Relaxed structures: Cr2MoFe

In Cr2MoFe, every Fe atom was replaced by Mn, Co or Ru. Each began in the structure of Cr2MoFe, and the atoms and the lattice relaxed within its symmetry.

Cr2MoFe (R-3m), spin-polarized, relaxed in r2SCAN (doubtful):
{"group": "R-3m", "cell": {"a": 4.153, "c": 10.13}, "sites": [["Cr", "6c", 0, 0, 0.2522], ["Fe", "3b", 0, 0, 0.5], ["Mo", "3a", 0, 0, 0]]}

Cr2MoMn (started in R-3m), spin-polarized, relaxed in r2SCAN (doubtful):
{"group": "Fm-3m", "cell": {"a": 5.997}, "sites": [["Cr", "8c", 0.25, 0.25, 0.25], ["Mn", "4b", 0, 0, 0.5], ["Mo", "4a", 0, 0, 0]]}

Cr2MoCo (Fm-3m), spin-polarized, relaxed in r2SCAN (doubtful):
{"group": "Fm-3m", "cell": {"a": 5.862}, "sites": [["Co", "4b", 0, 0, 0.5], ["Cr", "8c", 0.25, 0.25, 0.25], ["Mo", "4a", 0, 0, 0]]}

Cr2MoRu (R-3m), unstable to distortion according to a learned potential, relaxed in r2SCAN:
{"group": "R-3m", "cell": {"a": 4.198, "c": 10.281}, "sites": [["Cr", "6c", 0, 0, 0.2501], ["Mo", "3a", 0, 0, 0], ["Ru", "3b", 0, 0, 0.5]]}

Cr2MoRu (R-3m), unstable to distortion according to a learned potential, relaxed in HSE06:
{"group": "R-3m", "cell": {"a": 4.18, "c": 10.246}, "sites": [["Cr", "6c", 0, 0, 0.2501], ["Mo", "3a", 0, 0, 0], ["Ru", "3b", 0, 0, 0.5]]}

Cr2MoRu (R-3m), held on the lattice of Cr2MoFe, relaxed in PBEsol:
{"group": "R-3m", "cell": {"a": 4.109, "c": 9.975}, "sites": [["Cr", "6c", 0, 0, 0.2499], ["Mo", "3a", 0, 0, 0], ["Ru", "3b", 0, 0, 0.5]]}

Cr2MoRu (R-3m), held on the lattice of Cr2MoFe, relaxed in r2SCAN:
{"group": "R-3m", "cell": {"a": 4.153, "c": 10.13}, "sites": [["Cr", "6c", 0, 0, 0.25], ["Mo", "3a", 0, 0, 0], ["Ru", "3b", 0, 0, 0.5]]}
